Relaxed structures: LuNi2B2C

A uniaxial stress strained LuNi2B2C along [110]. Positive strain is tensile. Indices refer to the conventional cell of the ordered crystal (I4/mmm). The atoms and the rest of the lattice relaxed, so that the only stress is the imposed one.

LuNi2B2C (I4/mmm), -0.75% uniaxial strain along [110], relaxed in PBEsol (VASP):
{"group": "Fmmm", "cell": {"a": 4.816, "b": 4.856, "c": 10.501}, "sites": [["B", "8i", 0, 0, 0.3581], ["C", "4b", 0, 0, 0.5], ["Lu", "4a", 0, 0, 0], ["Ni", "8f", 0.25, 0.25, 0.25]]}

LuNi2B2C (I4/mmm), +0.75% uniaxial strain along [110], relaxed in PBEsol (VASP):
{"group": "Fmmm", "cell": {"a": 4.85, "b": 4.889, "c": 10.438}, "sites": [["B", "8i", 0, 0, 0.3572], ["C", "4b", 0, 0, 0.5], ["Lu", "4a", 0, 0, 0], ["Ni", "8f", 0.25, 0.25, 0.25]]}

LuNi2B2C (I4/mmm), +1.5% uniaxial strain along [110], relaxed in PBEsol (VASP):
{"group": "Fmmm", "cell": {"a": 4.848, "b": 4.925, "c": 10.402}, "sites": [["B", "8i", 0, 0, 0.3567], ["C", "4b", 0, 0, 0.5], ["Lu", "4a", 0, 0, 0], ["Ni", "8f", 0.25, 0.25, 0.25]]}

LuNi2B2C (I4/mmm), +1.5% uniaxial strain along [110], other dimensions held, relaxed in PBEsol (VASP):
{"group": "Fmmm", "cell": {"a": 4.852, "b": 4.925, "c": 10.471}, "sites": [["B", "8i", 0, 0, 0.3573], ["C", "4b", 0, 0, 0.5], ["Lu", "4a", 0, 0, 0], ["Ni", "8f", 0.25, 0.25, 0.25]]}
